ZrTa3C3Si (R3m)

The starting structure is that of TaC (Fm-3m), with 1/4 of the Ta replaced by Zr and 1/4 of the C replaced by Si in one ordered arrangement.

Method
Structure relaxed by r2SCAN in our DFT code. Relaxed separately: the machine-learned potential MACE-MPA-0.

Computing times, on virtual CPUs of a shared AMD EPYC server
Method | k-points | One run
r2SCAN (our DFT code) | 14×14×14 | 3.4 min on 1 CPU
r2SCAN (VASP) | 14×14×14 | not given
r2SCAN (our DFT code, second run) | 14×14×14 | 1.8 min on 1 CPU
HSE06 (our DFT code) | 11×11×11 | 53 s on 16 CPUs
MACE-MPA-0 | n/a | under 1 s on 1 CPU
One run is the wall time to compute the 8-atom cell from scratch, at fixed geometry with those k-points, plus any analysis of its bands, orbitals and charges, which differs between methods.

A machine-learned potential finds that this structure, once disturbed, distorts and gains at least 17 meV per atom. The formation energy's elemental references include diamond-cubic C. The density of states is a broadened average over interpolated bands, and can be 20% or more from the value at the Fermi level itself.

Structure
The crystal is trigonal (R3m). Its primitive cell in fractional coordinates:
a, b, c = 3.174, 3.174, 12.089 Å; α, β, γ = 90°, 97.54°, 120°
C 0.2328 0.6164 0.8492
C 0.7563 0.8781 0.6344
C 0.2627 0.1313 0.394
Si 0.7489 0.3744 0.1233
Zr 0.0104 0.5052 0.5156
Ta 0.9638 0.9819 0.9456
Ta 0.4935 0.2468 0.7403
Ta 0.5317 0.7658 0.2975

Properties
Formation energy (eV/atom): r2SCAN gives −0.672, MACE-MPA-0 gives −0.607
Volume per atom (Å³): r2SCAN gives 13.03, MACE-MPA-0 gives 13.11
Bulk modulus (GPa): MACE-MPA-0 gives 226
Density of states at E_F (states/eV per atom): r2SCAN gives 0.47

It has no band gap in r2SCAN, and the states at the Fermi level are mainly Ta d. It has none in HSE06 either.

Stability
At 0 K, MACE-MPA-0 finds it unstable, with imaginary vibration in a supercell of 32 atoms (down to 161i cm⁻¹).